Computed properties of In2AlSe4 (P-42c)

In2AlSe4 was derived from In2AlSe4 (I-42m) by rearranging the Al and In atoms into a pattern of space group P-42c.

VASP relaxed the cell in r2SCAN, with PBE PAW potentials (Al, Se, In_d), a 450 eV cutoff, Gaussian smearing of 0.1 eV. That geometry also served for the hybrid HSE06 (VASP). A copy was also relaxed with PBEsol (GPAW) and the machine-learned potential PET-OMat-S.

Computing times, on virtual CPUs of a shared Intel Xeon server
Method | k-points | One run
r2SCAN (VASP) | 5×5×4 | not given
r2SCAN (GPAW) | 5×5×4 | 3.1 min on 6 CPUs
PBEsol (GPAW) | 5×5×4 | 3.2 min on 2 CPUs
MS-PBEl (VASP) | 5×5×4 | not given
HSE06 (VASP) | 6×6×4 | not given
PET-OMat-S | n/a | under 1 s on 1 CPU
One run is the wall time to compute the 14-atom cell from scratch, at fixed geometry with those k-points, plus any analysis of its bands, orbitals and charges, which differs between methods. HSE06 (VASP) takes its exact exchange from every second k-point along each axis.

The cell's proportions changed by 49% as it relaxed. A machine-learned potential finds that this structure, once disturbed, distorts and gains at least 52 meV per atom. HSE06 tends to make a metal's bands too wide and its moments too large, so a GGA is often nearer to measurement. The density of states is a broadened average over interpolated bands, and can be 20% or more from the value at the Fermi level itself.

Tetragonal, P-42c (No. 112), with a = 5.661 Å, c = 12.698 Å
In 2d (0, 1/2, 1/4), 2e (0, 0, 0)
Se 8n (0.299, 0.233, 0.1189)
Al 2f (1/2, 1/2, 0)

Formation energy (eV/atom): r2SCAN gives −0.683, PBEsol gives −0.513, PET-OMat-S gives −0.566
Volume per atom (Å³): r2SCAN gives 29.07, PBEsol gives 27.70, PET-OMat-S gives 30.28
Density of states within 0.4 eV of E_F (states/eV per atom): r2SCAN gives 0.33, HSE06 gives 0.29, PBEsol gives 0.34

It has no band gap in r2SCAN, and the states at the Fermi level are mainly Se p and In s. It has none in HSE06 either.

At 0 K, PET-OMat-S finds it unstable, with imaginary vibration at the zone centre (down to 67i cm⁻¹). In r2SCAN another ordering, of space group I-42m, lies 34 meV/atom lower.